Crystal record: CsTlCrO3 (Cmcm)

The starting structure is that of CsNaTiO3 (Cmcm), with Ti replaced by Cr, and Na replaced by Tl.

VASP relaxed the atoms and the lattice in PBE+U, with PBE PAW potentials (O, Cr_pv, Cs_sv, Tl_d), a 520 eV cutoff, Gaussian smearing of 0.05 eV, U = 3.7 eV on Cr d and 4×3×2 k-points along the computed cell's own vectors. r2SCAN was run once at that geometry, with no U, from the same starting spins. Its potential for Cr has the 3p shell in the core. The spins are collinear and spin–orbit coupling is left out, so no moment has an orbital part. An atom's moment is the part within a sphere round it, so the atoms' moments needn't add up to the cell's. In a test, such moments on V to Ni lay typically 0.2 to 0.4 μB from measured ordered moments. In a test, a search of spin orders like the one below ended with antiparallel spins for three in four known antiferromagnets, and with parallel ones for seven in eight ferromagnets.

Computing times, on virtual CPUs of a shared Intel Xeon server
Method | k-points | Work | Runs | Total CPU time
PBE+U (VASP) | 4×3×2 | 1 cell of 24 atoms, relaxed | 9 | 6.1 h
r2SCAN (VASP) | 4×3×2 | 1 cell of 24 atoms, fixed geometry | 1 | 3.1 h
A total includes any relaxation, mostly from another method's geometry, and further runs for band edges, spin states, other properties or references, whose cells and meshes can differ.

A machine-learned potential finds that the relaxed structure, once disturbed, distorts and gains about 42 meV per atom or more. The atoms moved far, or the cell changed much in shape, as it relaxed. So its bonds may not be those of the starting structure. The PBE+U formation energy is against the pure elements, each relaxed by the same method but with no U on Cr. It includes the fitted corrections of Wang et al. (2021) that the Materials Project uses: −0.687 eV for each O and −1.999 eV for each Cr. In a test on known compounds, such values lay typically 0.05 eV per atom from measured enthalpies, and over 0.18 in one case of ten. It doesn't show whether the crystal is stable against other compounds.

The crystal is orthorhombic (Cmcm). Its 24-atom cell in fractional coordinates:
a, b, c = 5.484, 8.18, 11.71 Å; α, β, γ = 109.39°, 90°, 90°
O 0.75 0.7716 0.0761
O 0.5 0.1065 0.1065
O 0 0.3935 0.3935
O 0 0.1065 0.1065
O 0.5 0.3935 0.3935
O 0.25 0.7284 0.4239
O 0.75 0.2716 0.5761
O 0.5 0.6065 0.6065
O 0 0.8935 0.8935
O 0 0.6065 0.6065
O 0.5 0.8935 0.8935
O 0.25 0.2284 0.9239
Cr 0.75 0.9425 0.0192
Cr 0.25 0.5575 0.4808
Cr 0.75 0.4425 0.5192
Cr 0.25 0.0575 0.9808
Cs 0.25 0.6408 0.1197
Cs 0.75 0.8592 0.3803
Cs 0.25 0.1408 0.6197
Cs 0.75 0.3592 0.8803
Tl 0.75 0.3767 0.2078
Tl 0.25 0.1233 0.2922
Tl 0.75 0.8767 0.7078
Tl 0.25 0.6233 0.7922

Spin moments in μB, in the same order of atoms:
PBE+U: −0.07 0.00 0.00 0.00 0.00 −0.07 0.07 0.00 0.00 0.00 0.00 0.07 2.05 2.05 −2.05 −2.05 0.00 0.00 0.00 0.00 0.00 0.00 0.00 0.00
r2SCAN: −0.04 0.00 0.00 0.00 0.00 −0.04 0.04 0.00 0.00 0.00 0.00 0.04 1.93 1.93 −1.92 −1.92 0.00 0.00 0.00 0.00 0.00 0.00 0.00 0.00

Property | Method and value
Net spin moment of the 24-atom cell | PBE+U gives 0.00 μB, r2SCAN gives 0.02 μB
Formation energy | PBE+U gives −1.668 eV/atom
Volume | PBE+U gives 20.65 Å³ per atom

In PBE+U the state given has antiparallel spins that cancel, and a gap at the computed k-points. Its spins started with sizes of 4 μB on Cr. The cell was doubled to hold this order. The crystal was first relaxed from a start with parallel spins, and two other patterns of signs were then tried at that geometry. The lower lay 3 meV per atom of Cr below the first state, so it was relaxed in its turn and is the one given. The first had parallel spins, with a net moment of 8.00 μB for this cell. So small a difference leaves the true order open. The relaxation kept the symmetry of the atoms and their starting spins. Any distortions of under 0.02 Å were then averaged out.